Computed properties of Y2HfC3 (I4/mmm)

Y2HfC3 was built from Y2HfN3 (I4/mmm) by replacing N by C.

Structure relaxed by r2SCAN in our DFT code. Relaxed separately: the hybrid HSE06 (our DFT code).

Computing times, on virtual CPUs of a shared AMD EPYC server
Method | k-points | One run
r2SCAN (our DFT code) | 11×11×11 | 60 s on 1 CPU
revTPSS (VASP) | 11×11×11 | not given
rMS-RPBEl (VASP) | 11×11×11 | not given
HSE06 (our DFT code) | 9×9×9 | 25 s on 8 CPUs
HISS (our DFT code) | 9×9×9 | 34 s on 8 CPUs
One run is the wall time to compute the 6-atom cell from scratch, at fixed geometry with those k-points, plus any analysis of its bands, orbitals and charges, which differs between methods.

The formation energy's elemental references include diamond-cubic C. The plasma energy is the unscreened one, from the bands' slopes on the Fermi surface, which was sampled on a fine grid of its own, and not on the k-mesh. It is not the plasmon's energy, which is shifted by transitions between bands. Among metals that have been measured, Drude fits to optical data mostly come within 10% of such values for simple and noble metals. They are up to about 40% lower for transition metals and their compounds, and lower still for strongly correlated ones. The mean over directions is a root mean square. Spin-orbit coupling can matter with Hf: in tests on metals with 5d elements, it lowered the plasma energy by 5% typically and 17% at most. The resistivity is only the part that phonons cause in a perfect, ordered crystal, by the Boltzmann equation with harmonic phonons and no thermal expansion. In tests, half of 74 compounds measured 1.1 to 2 times r2SCAN's value, or 1.2 to 2.1 times PBEsol's, in part from their defects. A quarter measured more, carbides often several times as much, and a few about a third less than was computed. Spin-orbit coupling is left out, and can matter with Hf: in tests with Ta, W, Re, Ir and Pt, leaving it out put the resistivity 4 to 36% low. The mean over directions is the inverse of the mean conductivity, and is near a polycrystal's value. HSE06 tends to make a metal's bands too wide and its moments too large, so a GGA is often nearer to measurement.

data_Y2HfC3
_symmetry_space_group_name_H-M 'I4/mmm'
_symmetry_Int_Tables_number 139
_cell_length_a 3.478
_cell_length_b 3.478
_cell_length_c 14.82
_cell_angle_alpha 90
_cell_angle_beta 90
_cell_angle_gamma 90
loop_
_atom_site_label
_atom_site_fract_x
_atom_site_fract_y
_atom_site_fract_z
C1 0 0 0.5
C2 0 0 0.1553
Y1 0 0 0.336
Hf1 0 0 0

At 0 K, r2SCAN finds no imaginary vibration in a supercell of 384 atoms, though the machine-learned potential MACE-MPA-0 finds it unstable, with imaginary vibration at the zone centre (down to 82i cm⁻¹).

Property | r2SCAN | HSE06
Formation energy (eV/atom) | −0.424 | −0.246
Volume per atom (Å³) | 14.94 | 14.87
Resistivity from phonons at 300 K (mean over directions), in μΩ cm | 17.8 | n/a
Drude plasma energy (mean over directions), in eV | 5.77 | n/a

It has no band gap in r2SCAN, and the states at the Fermi level are mainly C p and Y d. It has none in HSE06 or HISS either.